Computed properties of Ti2AgAu (P2/m)

Ti2AgAu was built from TiPt (Pmma) by replacing Pt by Ag, then making a 2 + 2 superlattice of Ag and Au (100) planes.

We optimised the atoms and lattice with plane-wave r2SCAN in our DFT code, keeping the symmetry. For comparison we relaxed it with the hybrid HSE06 (our DFT code), PBEsol (our DFT code) and the machine-learned potential MACE-MPA-0.

Computing times, on virtual CPUs of a shared AMD EPYC server
Method | k-points | One run
r2SCAN (our DFT code) | 13×7×4 | 1.7 min on 2 CPUs
r2SCAN (VASP) | 13×7×4 | not given
PBEsol (our DFT code) | 13×7×4 | 1.8 min on 1 CPU
v2-sregTM (VASP) | 13×7×4 | not given
HSE06 (our DFT code) | 12×7×4 | 96 s on 16 CPUs
HISS (our DFT code) | 12×7×4 | 2.2 min on 16 CPUs
MACE-MPA-0 | n/a | under 1 s on 1 CPU
PBEsol+DMFT (w2dynamics) | 12×8×4 | not given
One run is the wall time to compute the 8-atom cell from scratch, at fixed geometry with those k-points, plus any analysis of its bands, orbitals and charges, which differs between methods. DMFT's k-points and times are for primitive cells, which can have fewer atoms, and one run covers its bands and all the iterations of its loop.

r2SCAN tends to overstate a metal's moments. HSE06 tends to make a metal's bands too wide and its moments too large, so a GGA is often nearer to measurement. The density of states is a broadened average over interpolated bands, and can be 20% or more from the value at the Fermi level itself. The spins were started parallel, and another order may lie lower. The k-mesh alone can make changes of about 3% in the density of states, so its trend here is hardly resolved.

Property | r2SCAN | HSE06 | PBEsol | MACE-MPA-0
Formation energy (eV/atom) | −0.225 | −0.206 | −0.196 | −0.143
Spin moment per atom (μB) | 0.62 | 0.72 | 0.22 | n/a
Volume per atom (Å³) | 17.01 | 17.13 | 16.29 | 17.10
Bulk modulus (GPa) | n/a | n/a | n/a | 119
Density of states within 0.4 eV of E_F (states/eV per atom) | 0.75 | 0.54 | 1.14 | n/a

It has no band gap in r2SCAN, and the states at the Fermi level are mainly Ti d. It has none in HSE06 or HISS either. Dynamical mean-field theory (PBEsol+DMFT in w2dynamics; U = 3.7 eV and J = 0.57 eV on Ti d) describes the paramagnet at 600 K. Such results depend on U and J. The paramagnet is a metal whose quasiparticles are damped, so its mass enhancement is rough. It has a mass enhancement of 1.6 and no large unscreened d moment.

At 0 K, PBEsol finds no imaginary vibration at the zone centre.

The crystal is monoclinic (P2/m). Its primitive cell in extended XYZ format, in Å:
8
Lattice="2.9484 0 0 0 4.9805 0.0081 0 0.015 9.2674" pbc="T T T"
Ti 0 0.898 3.514
Ti 0 0.86 8.075
Ti 0 4.136 1.201
Ti 0 4.097 5.762
Au 1.474 3.352 3.46
Au 1.474 1.643 5.816
Ag 1.474 3.345 8.131
Ag 1.474 1.65 1.144